Relaxed structures: AuIn2

In AuIn2, every In atom was replaced by Al, Sb or Bi. Each began in the structure of AuIn2, and the atoms and the lattice relaxed within its symmetry.

AuIn2 (Fm-3m), relaxed in PBE+D3(BJ) (Quantum ESPRESSO):
{"group": "Fm-3m", "cell": {"a": 6.572}, "sites": [["Au", "4a", 0, 0, 0], ["In", "8c", 0.25, 0.25, 0.25]]}

AuAl2 (Fm-3m), relaxed in PBE+D3(BJ) (Quantum ESPRESSO):
{"group": "Fm-3m", "cell": {"a": 5.992}, "sites": [["Al", "8c", 0.25, 0.25, 0.25], ["Au", "4a", 0, 0, 0]]}

AuSb2 (Fm-3m), unstable to distortion according to a learned potential, relaxed in PBE (VASP):
{"group": "Fm-3m", "cell": {"a": 6.876}, "sites": [["Au", "4a", 0, 0, 0], ["Sb", "8c", 0.25, 0.25, 0.25]]}

AuSb2 (Fm-3m), unstable to distortion according to a learned potential, relaxed in PBE+D3(BJ) (Quantum ESPRESSO):
{"group": "Fm-3m", "cell": {"a": 6.785}, "sites": [["Au", "4a", 0, 0, 0], ["Sb", "8c", 0.25, 0.25, 0.25]]}

AuBi2 (Fm-3m), relaxed in PBE (VASP):
{"group": "Fm-3m", "cell": {"a": 7.08}, "sites": [["Au", "4a", 0, 0, 0], ["Bi", "8c", 0.25, 0.25, 0.25]]}

AuBi2 (Fm-3m), relaxed in PBE+D3(BJ) (Quantum ESPRESSO):
{"group": "Fm-3m", "cell": {"a": 6.979}, "sites": [["Au", "4a", 0, 0, 0], ["Bi", "8c", 0.25, 0.25, 0.25]]}

AuBi2 (Fm-3m), relaxed in r2SCAN (VASP):
{"group": "Fm-3m", "cell": {"a": 7.026}, "sites": [["Au", "4a", 0, 0, 0], ["Bi", "8c", 0.25, 0.25, 0.25]]}

AuBi2 (Fm-3m), held on the lattice of AuIn2, relaxed in PBE (VASP):
{"group": "Fm-3m", "cell": {"a": 6.693}, "sites": [["Au", "4a", 0, 0, 0], ["Bi", "8c", 0.25, 0.25, 0.25]]}

AuBi2 (Fm-3m), held on the lattice of AuIn2, relaxed in PBE+D3(BJ) (Quantum ESPRESSO):
{"group": "Fm-3m", "cell": {"a": 6.572}, "sites": [["Au", "4a", 0, 0, 0], ["Bi", "8c", 0.25, 0.25, 0.25]]}
